Relaxed structures: ScAuZnIn

In ScAuZnIn, one Zn atom in 8 was replaced by Cu, Ga or Hg. All runs used one cell of 32 atoms, in which the atoms and the lattice relaxed.

ScAuZnIn (F-43m), relaxed in PBEsol:
{"group": "F-43m", "cell": {"a": 6.618}, "sites": [["Au", "4d", 0.25, 0.25, 0.75], ["In", "4b", 0, 0, 0.5], ["Sc", "4a", 0, 0, 0], ["Zn", "4c", 0.25, 0.25, 0.25]]}

Cu substituting for Zn in ScAuZnIn (F-43m), 1 in 8, relaxed in r2SCAN:
{"group": "F-43m", "cell": {"a": 13.305}, "sites": [["Au", "4c", 0.25, 0.25, 0.25], ["Au", "4d", 0.25, 0.25, 0.75], ["Au", "24f", 0, 0, 0.2502], ["Cu", "4a", 0, 0, 0], ["In", "16e", 0.1227, 0.1227, 0.8773], ["In", "16e", 0.1252, 0.1252, 0.3748], ["Sc", "16e", 0.1241, 0.1241, 0.1241], ["Sc", "16e", 0.1254, 0.1254, 0.6254], ["Zn", "4b", 0, 0, 0.5], ["Zn", "24g", 0.0007, 0.25, 0.75]]}

Cu substituting for Zn in ScAuZnIn (F-43m), 1 in 8, relaxed in PBEsol:
{"group": "F-43m", "cell": {"a": 13.21}, "sites": [["Au", "4c", 0.25, 0.25, 0.25], ["Au", "4d", 0.25, 0.25, 0.75], ["Au", "24f", 0, 0, 0.2504], ["Cu", "4a", 0, 0, 0], ["In", "16e", 0.1227, 0.1227, 0.8773], ["In", "16e", 0.1252, 0.1252, 0.3748], ["Sc", "16e", 0.1241, 0.1241, 0.1241], ["Sc", "16e", 0.1254, 0.1254, 0.6254], ["Zn", "4b", 0, 0, 0.5], ["Zn", "24g", 0.0007, 0.25, 0.75]]}

Ga substituting for Zn in ScAuZnIn (F-43m), 1 in 8, relaxed in r2SCAN:
{"group": "F-43m", "cell": {"a": 13.358}, "sites": [["Au", "4c", 0.25, 0.25, 0.25], ["Au", "4d", 0.25, 0.25, 0.75], ["Au", "24f", 0, 0, 0.2507], ["Ga", "4a", 0, 0, 0], ["In", "16e", 0.1252, 0.1252, 0.3748], ["In", "16e", 0.1266, 0.1266, 0.8734], ["Sc", "16e", 0.1243, 0.1243, 0.1243], ["Sc", "16e", 0.1246, 0.1246, 0.6246], ["Zn", "4b", 0, 0, 0.5], ["Zn", "24g", 0.0007, 0.25, 0.25]]}

Ga substituting for Zn in ScAuZnIn (F-43m), 1 in 8, relaxed in PBEsol:
{"group": "F-43m", "cell": {"a": 13.263}, "sites": [["Au", "4c", 0.25, 0.25, 0.25], ["Au", "4d", 0.25, 0.25, 0.75], ["Au", "24f", 0, 0, 0.2502], ["Ga", "4a", 0, 0, 0], ["In", "16e", 0.1251, 0.1251, 0.3749], ["In", "16e", 0.1267, 0.1267, 0.8733], ["Sc", "16e", 0.1245, 0.1245, 0.1245], ["Sc", "16e", 0.1245, 0.1245, 0.6245], ["Zn", "4b", 0, 0, 0.5], ["Zn", "24g", 0.0007, 0.25, 0.25]]}

Hg substituting for Zn in ScAuZnIn (F-43m), 1 in 8, relaxed in r2SCAN:
{"group": "F-43m", "cell": {"a": 13.386}, "sites": [["Au", "4c", 0.25, 0.25, 0.25], ["Au", "4d", 0.25, 0.25, 0.75], ["Au", "24f", 0, 0, 0.2521], ["Hg", "4a", 0, 0, 0], ["In", "16e", 0.1249, 0.1249, 0.3751], ["In", "16e", 0.1275, 0.1275, 0.8725], ["Sc", "16e", 0.1246, 0.1246, 0.6246], ["Sc", "16e", 0.1264, 0.1264, 0.1264], ["Zn", "4b", 0, 0, 0.5], ["Zn", "24g", 0.0003, 0.25, 0.25]]}

Hg substituting for Zn in ScAuZnIn (F-43m), 1 in 8, relaxed in PBEsol:
{"group": "F-43m", "cell": {"a": 13.289}, "sites": [["Au", "4c", 0.25, 0.25, 0.25], ["Au", "4d", 0.25, 0.25, 0.75], ["Au", "24f", 0, 0, 0.2517], ["Hg", "4a", 0, 0, 0], ["In", "16e", 0.1249, 0.1249, 0.3751], ["In", "16e", 0.1274, 0.1274, 0.8726], ["Sc", "16e", 0.1246, 0.1246, 0.6246], ["Sc", "16e", 0.1265, 0.1265, 0.1265], ["Zn", "4b", 0, 0, 0.5], ["Zn", "24g", 0.0003, 0.25, 0.25]]}
